Tetragonal BaPt2Li4 from first principles

BaPt2Li4 was modelled from BaPt2Au4 (I4/mmm) by replacing Au by Li.

The geometry is from r2SCAN (our DFT code, 500 eV cutoff) under symmetry constraints. Values from the hybrid HSE06 (our DFT code), PBEsol (our DFT code) and the machine-learned potential MACE-MPA-0 follow a separate relaxation.

Computing times, on virtual CPUs of a shared AMD EPYC server
Method | k-points | One run
r2SCAN (our DFT code) | 8×8×8 | 51 s on 1 CPU
PBEsol (our DFT code) | 8×8×8 | 26 s on 1 CPU
SCAN (VASP) | 8×8×8 | not given
mBEEF (VASP) | 8×8×8 | not given
HSE06 (our DFT code) | 7×7×7 | 31 s on 4 CPUs
HSE03 (our DFT code) | 7×7×7 | 31 s on 4 CPUs
MACE-MPA-0 | n/a | under 1 s on 1 CPU
One run is the wall time to compute the 7-atom cell from scratch, at fixed geometry with those k-points, plus any analysis of its bands, orbitals and charges, which differs between methods.

HSE06 tends to make a metal's bands too wide and its moments too large, so a GGA is often nearer to measurement. The density of states is a broadened average over interpolated bands, and can be 20% or more from the value at the Fermi level itself.

{"space_group": "I4/mmm (No. 139)", "abc_angstrom": [6.595, 6.595, 5.646], "angles": [90, 90, 90], "sites": [["Ba", "2a", 0, 0, 0], ["Pt", "4d", 0, 0.5, 0.25], ["Li", "8h", 0.3023, 0.3023, 0]]}

Formation energy (eV/atom): r2SCAN gives −0.367, HSE06 gives −0.384, PBEsol gives −0.323, MACE-MPA-0 gives −0.374
Volume per atom (Å³): r2SCAN gives 17.54, HSE06 gives 17.57, PBEsol gives 17.00, MACE-MPA-0 gives 17.89
Density of states at E_F (states/eV per atom): r2SCAN gives 0.48, HSE06 gives 0.39, PBEsol gives 0.51
Highest phonon at Γ (cm⁻¹): HSE06 gives 423, PBEsol gives 425, MACE-MPA-0 gives 395

It has no band gap in r2SCAN. It has none in HSE06 or HSE03 either.

At 0 K, PBEsol finds it unstable against strain, though the hybrid HSE03 in our DFT code finds no imaginary vibration at the zone centre.